Crystal record: SrCaZnTeO6 (Cm)

This crystal was derived from Sr2MgTeO6 (C2/m) by replacing 50% of the Sr by Ca in an ordered pattern, then replacing Mg by Zn.

We optimised the atoms and lattice with plane-wave r2SCAN, keeping the symmetry. For comparison we relaxed it with the hybrid HSE06 and PBEsol.

Computing times, on virtual CPUs of a shared AMD EPYC server
Method | k-points | One run
r2SCAN | 6×6×6 | 2.3 min on 1 CPU
PBEsol | 6×6×6 | 66 s on 1 CPU
r2SCAN+D3(BJ)-ATM | 6×6×6 | 3.2 min on 1 CPU
HSE06 | 3×3×3 | 60 s on 1 CPU
HSEsol+SOC | 3×3×3 | 3.3 min on 2 CPUs
One run is the wall time to compute the 10-atom cell from scratch, at fixed geometry with those k-points, plus any analysis of its bands, orbitals and charges, which differs between methods. Semilocal runs correct the energies, forces and stresses of HSE06 and HSEsol+SOC for a coarse k-mesh, and a single run's time leaves them out.

Spin-orbit coupling is left out of the properties listed below, though the crystal holds Te. The HSE06 k-mesh is coarse, which can put its gap about 0.05 eV off.

The crystal is monoclinic (Cm). Its primitive cell in fractional coordinates:
a, b, c = 5.55, 5.55, 5.607 Å; α, β, γ = 120.01°, 120.01°, 60.15°
O 0.2625 0.2625 0.1717
O 0.7393 0.7393 0.8091
O 0.794 0.2935 0.3146
O 0.2199 0.6898 0.7006
O 0.6898 0.2199 0.7006
O 0.2935 0.794 0.3146
Zn 0.0005 0.0005 0.9988
Ca 0.2498 0.2498 0.734
Sr 0.7506 0.7506 0.2555
Te 0.5002 0.5002 0.5005

Band gap (eV): r2SCAN gives 2.67, HSE06 gives 3.86, PBEsol gives 1.96
Formation energy (eV/atom): r2SCAN gives −2.215, HSE06 gives −2.042, PBEsol gives −2.071
Volume per atom (Å³): r2SCAN gives 12.22, HSE06 gives 12.24, PBEsol gives 12.18
Bulk modulus (GPa): HSE06 gives 139
Harmonic-mean electron mass (m_e): r2SCAN gives 0.406, HSE06 gives 0.384, PBEsol gives 0.418

In r2SCAN the gap is direct; the valence edge is mainly O p; the conduction edge is mainly O p, Te s and Zn s.

At 0 K, r2SCAN finds no imaginary vibration at the zone centre, though PBEsol finds a vibration that is very soft or unstable.